Orthorhombic Mo3RuIrPt from first principles

The starting structure is that of MoRu (P-6m2), with 1/3 of the Ru replaced by Pt and 1/3 of the Ru replaced by Ir in one ordered arrangement.

We optimised the atoms and lattice with plane-wave r2SCAN in VASP, keeping the symmetry. For comparison we relaxed it with the machine-learned potential PET-OMat-S.

Computing times, on virtual CPUs of a shared Intel Xeon server
Method | k-points | One run
r2SCAN (VASP) | 11×11×4 | 3.7 min on 12 CPUs
revTPSS (VASP) | 11×11×4 | 5.8 min on 6 CPUs
PET-OMat-S | n/a | under 1 s on 1 CPU
One run is the wall time to compute the 12-atom cell from scratch, at fixed geometry with those k-points, plus any analysis of its bands, orbitals and charges, which differs between methods.

The density of states is a broadened average over interpolated bands, and can be 20% or more from the value at the Fermi level itself. The k-mesh alone can make changes of about 3% in the density of states, so its trend here is hardly resolved.

Property | r2SCAN | PET-OMat-S
Formation energy (eV/atom) | −0.125 | −0.132
Volume per atom (Å³) | 14.87 | 15.05
Bulk modulus (GPa) | n/a | 258
Density of states within 0.4 eV of E_F (states/eV per atom) | 0.76 | n/a

It has no band gap in r2SCAN.

At 0 K, PET-OMat-S finds no imaginary vibration in a supercell of 48 atoms.

Orthorhombic, Amm2 (No. 38), with a = 8.947 Å, b = 2.760 Å, c = 14.455 Å
Mo 4c (0.250, 0, 0.4451), 4c (1/4, 0, 0.7797), 4c (0.250, 0, 0.1094)
Ru 2b (1/2, 0, 0.8912), 2a (0, 0, 0.5521)
Ir 2a (0, 0, 0.8921), 2b (1/2, 0, 0.5515)
Pt 2a (0, 0, 0.2212), 2b (1/2, 0, 0.2237)